Trigonal GaScCSe from first principles

GaScCSe was derived from GaAlCSe (R3m; itself made from GaAs by substitution) by replacing Al by Sc.

We optimised the atoms and lattice with plane-wave rev-vdW-DF2 in VASP, keeping the symmetry.

Computing times, on virtual CPUs of a shared server
Method | k-points | One run
rev-vdW-DF2 (VASP) | 13×13×13 | 2.4 min on 8 CPUs
One run is the wall time to compute the 4-atom cell from scratch, at fixed geometry with those k-points, plus any analysis of its bands, orbitals and charges, which differs between methods.

A machine-learned potential finds that this structure, once disturbed, distorts and gains at least 314 meV per atom. The formation energy's elemental references include diamond-cubic C.

The crystal is trigonal (R3m). Its primitive cell in extended XYZ format, in Å:
4
Lattice="1.8031 -1.041 6.7064 0 2.082 6.7064 -1.8031 -1.041 6.7064" pbc="T T T"
C 0 0 17.507
Sc 0 0 19.637
Ga 0 0 10.482
Se 0 0 7.702

Sc has 1 C at 2.13 and 3 Se at 2.55 Å; Ga has 3 C at 2.11 Å.

Property | rev-vdW-DF2
Band gap (eV) | 0.32
Formation energy (eV/atom) | −0.260
Volume per atom (Å³) | 18.88

In rev-vdW-DF2 the gap is indirect; the conduction edge is mainly Sc d.